Relaxed structures: Ge2Si5C5

In Ge2Si5C5, a fraction x of the Ge atoms was replaced by Sn. Every composition used one cell of 12 atoms with 2 of these sites, and the atoms and the lattice relaxed.

Ge2Si5C5 (Cm), unstable to distortion according to a learned potential, relaxed in r2SCAN:
{"group": "Cm", "cell": {"a": 15.396, "b": 2.959, "c": 10.021, "beta": 125.12}, "sites": [["C", "2a", 0.0078, 0.5, 0.2289], ["C", "2a", 0.1839, 0, 0.5622], ["C", "2a", 0.2033, 0, 0.0925], ["C", "2a", 0.2525, 0.5, 0.398], ["C", "2a", 0.4703, 0.5, 0.1537], ["Ge", "2a", 0.3136, 0, 0.5432], ["Ge", "2a", 0.473, 0, 0.821], ["Si", "2a", 0.1224, 0, 0.8713], ["Si", "2a", 0.1381, 0.5, 0.4304], ["Si", "2a", 0.2242, 0.5, 0.1977], ["Si", "2a", 0.2292, 0, 0.776], ["Si", "2a", 0.3816, 0.5, 0.9253]]}

Ge2Si5C5 (Cm), unstable to distortion according to a learned potential, relaxed in PBEsol:
{"group": "Cm", "cell": {"a": 15.492, "b": 2.944, "c": 10.061, "beta": 125.44}, "sites": [["C", "2a", 0.029, 0, 0.8468], ["C", "2a", 0.2487, 0, 0.6016], ["C", "2a", 0.2964, 0.5, 0.908], ["C", "2a", 0.3163, 0.5, 0.4378], ["C", "2a", 0.4926, 0, 0.7739], ["Ge", "2a", 0.0257, 0.5, 0.1756], ["Ge", "2a", 0.1865, 0.5, 0.4539], ["Si", "2a", 0.118, 0, 0.0757], ["Si", "2a", 0.2705, 0.5, 0.2243], ["Si", "2a", 0.2771, 0, 0.8019], ["Si", "2a", 0.3624, 0, 0.5711], ["Si", "2a", 0.3767, 0.5, 0.1293]]}

SnGeSi5C5 (Cm), unstable to distortion according to a learned potential, relaxed in r2SCAN:
{"group": "Cm", "cell": {"a": 16.704, "b": 2.97, "c": 10.174, "beta": 126.96}, "sites": [["C", "2a", 0.0089, 0.5, 0.2382], ["C", "2a", 0.1886, 0, 0.5647], ["C", "2a", 0.2066, 0, 0.0911], ["C", "2a", 0.2352, 0.5, 0.3829], ["C", "2a", 0.4698, 0.5, 0.1637], ["Ge", "2a", 0.3012, 0, 0.5303], ["Si", "2a", 0.1376, 0, 0.8685], ["Si", "2a", 0.1391, 0.5, 0.4317], ["Si", "2a", 0.2159, 0.5, 0.1893], ["Si", "2a", 0.2392, 0, 0.7821], ["Si", "2a", 0.3782, 0.5, 0.9343], ["Sn", "2a", 0.4797, 0, 0.8231]]}

SnGeSi5C5 (Cm), unstable to distortion according to a learned potential, relaxed in PBEsol:
{"group": "Cm", "cell": {"a": 16.724, "b": 2.958, "c": 10.204, "beta": 127.2}, "sites": [["C", "2a", 0.0078, 0.5, 0.234], ["C", "2a", 0.1874, 0, 0.5639], ["C", "2a", 0.2077, 0, 0.092], ["C", "2a", 0.2352, 0.5, 0.3842], ["C", "2a", 0.4701, 0.5, 0.1618], ["Ge", "2a", 0.3018, 0, 0.5342], ["Si", "2a", 0.138, 0.5, 0.4296], ["Si", "2a", 0.1384, 0, 0.8695], ["Si", "2a", 0.2155, 0.5, 0.1905], ["Si", "2a", 0.2384, 0, 0.7809], ["Si", "2a", 0.3784, 0.5, 0.9317], ["Sn", "2a", 0.4813, 0, 0.8277]]}

Sn2Si5C5 (Cm), unstable to distortion according to a learned potential, relaxed in PBEsol:
{"group": "Cm", "cell": {"a": 16.87, "b": 2.899, "c": 10.363, "beta": 121.08}, "sites": [["C", "2a", 0.0139, 0.5, 0.7855], ["C", "2a", 0.1923, 0, 0.8119], ["C", "2a", 0.2011, 0, 0.324], ["C", "2a", 0.2093, 0.5, 0.0637], ["C", "2a", 0.4761, 0.5, 0.782], ["Si", "2a", 0.1402, 0.5, 0.8503], ["Si", "2a", 0.1434, 0, 0.4314], ["Si", "2a", 0.1948, 0.5, 0.2233], ["Si", "2a", 0.2433, 0, 0.6938], ["Si", "2a", 0.3839, 0.5, 0.833], ["Sn", "2a", 0.3055, 0, 0.0615], ["Sn", "2a", 0.496, 0, 0.1396]]}
